Relaxed structures: LaCuO3

In LaCuO3, one Cu atom in 8 was replaced by Cl or Br. All runs used one cell of 40 atoms, in which the atoms and the lattice relaxed.

Cl substituting for Cu in LaCuO3 (R-3c), 1 in 8, relaxed in r2SCAN (VASP):
{"group": "R-3", "cell": {"a": 11.054, "c": 13.21}, "sites": [["Cl", "3a", 0, 0, 0], ["Cu", "3b", 0, 0, 0.5], ["Cu", "9d", 0, 0.5, 0.5], ["Cu", "9e", 0, 0.5, 0], ["La", "6c", 0, 0, 0.2562], ["La", "18f", 0.0067, 0.4983, 0.2472], ["O", "18f", 0.0011, 0.2762, 0.2413], ["O", "18f", 0.0111, 0.228, 0.7468], ["O", "18f", 0.0446, 0.9007, 0.9248], ["O", "18f", 0.0563, 0.1684, 0.4166]]}

Cl substituting for Cu in LaCuO3 (R-3c), 1 in 8, relaxed in PBEsol (VASP):
{"group": "R-3", "cell": {"a": 10.994, "c": 13.091}, "sites": [["Cl", "3a", 0, 0, 0], ["Cu", "3b", 0, 0, 0.5], ["Cu", "9d", 0, 0.5, 0.5], ["Cu", "9e", 0, 0.5, 0], ["La", "6c", 0, 0, 0.2549], ["La", "18f", 0.0054, 0.4993, 0.248], ["O", "18f", 0.0007, 0.2769, 0.2444], ["O", "18f", 0.0075, 0.2261, 0.7474], ["O", "18f", 0.048, 0.8954, 0.9207], ["O", "18f", 0.0566, 0.168, 0.4169]]}

Br substituting for Cu in LaCuO3 (R-3c), 1 in 8, relaxed in r2SCAN (VASP):
40
Lattice="5.5217 3.1984 -4.4658 0.0073 6.3976 4.4757 5.5185 -3.1881 4.4691" pbc="T T T"
Cu 8.275 1.607 -2.225
O 4.238 1.158 -1.069
La 5.595 3.166 -1.102
O 4.371 5.351 -1.082
O 7.114 0.873 -0.869
Cu 5.514 0.008 0.008
Br 11.035 0.013 0.009
Cu 8.279 4.806 0.013
O 6.763 3.979 0.926
O 9.526 -0.4 1.023
La 5.528 6.226 1.017
O 0.383 1.442 1.128
La 2.924 1.547 1.067
O 3.99 3.749 1.113
O 9.541 3.688 1.131
O 6.556 8.487 1.106
O 3.089 6.385 1.221
O 5.573 1.444 1.341
La 8.152 1.697 1.256
O 8.351 6.272 1.402
Cu 8.274 -1.586 2.242
Cu 5.518 3.207 2.246
Cu 11.038 3.212 2.247
O 2.686 0.141 3.089
La 2.884 4.717 3.235
O 5.463 4.969 3.15
O 7.947 0.029 3.27
O 4.48 -2.074 3.386
O 1.495 2.726 3.36
O 7.046 2.664 3.378
La 8.112 4.866 3.424
O 10.653 4.971 3.363
La 5.508 0.187 3.474
O 1.51 6.813 3.468
O 4.273 2.434 3.565
Cu 8.277 1.613 4.48
O 3.922 5.541 5.361
O 6.666 1.062 5.573
La 5.441 3.248 5.593
O 6.799 5.256 5.56

Br substituting for Cu in LaCuO3 (R-3c), 1 in 8, relaxed in PBEsol (VASP):
40
Lattice="5.4932 3.1767 -4.4435 0.0036 6.3612 4.4538 5.4856 -3.1682 4.4402" pbc="T T T"
Cu 8.23 1.595 -2.217
O 4.238 1.145 -1.066
La 5.581 3.146 -1.116
O 4.336 5.294 -1.081
O 7.079 0.858 -0.844
Cu 5.484 0.007 0.004
Br 10.973 0.011 0.003
Cu 8.232 4.776 0.01
O 6.722 3.949 0.914
O 9.426 -0.403 1.038
La 2.906 1.534 1.036
La 5.508 6.189 0.999
O 0.401 1.479 1.146
O 3.97 3.724 1.106
O 9.483 3.659 1.094
O 6.542 8.407 1.141
O 3.083 6.347 1.188
O 5.54 1.435 1.34
La 8.101 1.679 1.26
O 8.309 6.213 1.397
Cu 8.227 -1.577 2.224
Cu 5.486 3.188 2.231
Cu 10.975 3.192 2.23
O 2.662 0.162 3.065
O 5.431 4.94 3.123
La 2.87 4.696 3.202
O 4.429 -2.032 3.322
O 7.888 0.028 3.274
O 10.571 4.896 3.316
O 1.488 2.716 3.368
O 7.002 2.651 3.356
La 8.066 4.841 3.427
O 1.545 6.778 3.424
La 5.463 0.186 3.463
O 4.25 2.427 3.549
Cu 8.228 1.604 4.451
O 3.892 5.518 5.306
O 6.635 1.081 5.543
O 6.733 5.23 5.529
La 5.39 3.229 5.579
